Relaxed structures: H2CoO2

In H2CoO2, one Co atom in 10 was replaced by Fe or Ga. All runs used one cell of 50 atoms, in which the atoms and the lattice relaxed.

Fe substituting for Co in H2CoO2 (C2/m), 1 in 10, spin-polarized, relaxed in rVV10:
{"group": "P-1", "cell": {"a": 7.148, "b": 7.194, "c": 8.492, "alpha": 77.28, "beta": 76.56, "gamma": 79.28}, "sites": [["Co", "1e", 0.5, 0.5, 0], ["Co", "2i", 0.1004, 0.1002, 0.598], ["Co", "2i", 0.2001, 0.2004, 0.1996], ["Co", "2i", 0.3023, 0.3006, 0.799], ["Co", "2i", 0.4, 0.3996, 0.3999], ["Fe", "1a", 0, 0, 0], ["H", "2i", 0.0165, 0.4579, 0.3966], ["H", "2i", 0.0854, 0.6484, 0.1986], ["H", "2i", 0.1164, 0.556, 0.9922], ["H", "2i", 0.1878, 0.7454, 0.7981], ["H", "2i", 0.2134, 0.654, 0.5959], ["H", "2i", 0.2844, 0.8437, 0.4044], ["H", "2i", 0.3159, 0.7576, 0.1973], ["H", "2i", 0.388, 0.945, 0.0002], ["H", "2i", 0.4146, 0.8551, 0.7968], ["H", "2i", 0.4842, 0.0435, 0.604], ["O", "2i", 0.0204, 0.2437, 0.8022], ["O", "2i", 0.0809, 0.852, 0.7979], ["O", "2i", 0.1201, 0.3483, 0.3998], ["O", "2i", 0.1794, 0.952, 0.4001], ["O", "2i", 0.2209, 0.4474, 0.9976], ["O", "2i", 0.2829, 0.0533, 0.9996], ["O", "2i", 0.32, 0.5472, 0.599], ["O", "2i", 0.3793, 0.152, 0.6012], ["O", "2i", 0.4188, 0.6472, 0.1997], ["O", "2i", 0.4807, 0.2534, 0.2006]]}
